Relaxed structures: Ga2SeS

In Ga2SeS, one Se atom in 8 (site 2 of 2) was replaced by As or Br. All runs used one cell of 32 atoms, in which the atoms and the lattice relaxed.

As substituting for Se (site 2 of 2) in Ga2SeS (P3m1), 1 in 8, spin-polarized, relaxed in PBE+D3(BJ) (GPAW):
{"group": "P3m1", "cell": {"a": 7.442, "c": 15.215}, "sites": [["As", "1a", 0, 0, 0.3357], ["Ga", "1b", "1/3", "2/3", 0.0853], ["Ga", "1b", "1/3", "2/3", 0.9237], ["Ga", "1c", "2/3", "1/3", 0.4202], ["Ga", "1c", "2/3", "1/3", 0.5816], ["Ga", "3d", 0.1589, 0.3179, 0.4183], ["Ga", "3d", 0.1663, 0.3325, 0.5802], ["Ga", "3d", 0.3335, 0.1668, 0.9237], ["Ga", "3d", 0.3337, 0.1668, 0.0851], ["S", "1a", 0, 0, 0.6508], ["S", "1c", "2/3", "1/3", 0.1535], ["S", "3d", 0.0004, 0.5002, 0.6499], ["S", "3d", 0.1664, 0.3327, 0.1533], ["Se", "1c", "2/3", "1/3", 0.8446], ["Se", "3d", 0.0025, 0.5013, 0.3461], ["Se", "3d", 0.1667, 0.3333, 0.8449]]}

Br substituting for Se (site 2 of 2) in Ga2SeS (P3m1), 1 in 8, spin-polarized, relaxed in PBE+D3(BJ) (GPAW):
{"group": "P3m1", "cell": {"a": 7.419, "c": 15.607}, "sites": [["Br", "1a", 0, 0, 0.3559], ["Ga", "1b", "1/3", "2/3", 0.0809], ["Ga", "1b", "1/3", "2/3", 0.9235], ["Ga", "1c", "2/3", "1/3", 0.4236], ["Ga", "1c", "2/3", "1/3", 0.5815], ["Ga", "3d", 0.1689, 0.3377, 0.583], ["Ga", "3d", 0.1896, 0.3792, 0.4279], ["Ga", "3d", 0.3326, 0.1663, 0.0804], ["Ga", "3d", 0.3329, 0.1665, 0.9233], ["S", "1a", 0, 0, 0.6463], ["S", "1c", "2/3", "1/3", 0.1475], ["S", "3d", 0.1665, 0.3329, 0.1483], ["S", "3d", 0.5009, 0.0018, 0.6495], ["Se", "1c", "2/3", "1/3", 0.8459], ["Se", "3d", 0.1667, 0.3335, 0.8455], ["Se", "3d", 0.5031, 0.0062, 0.3404]]}
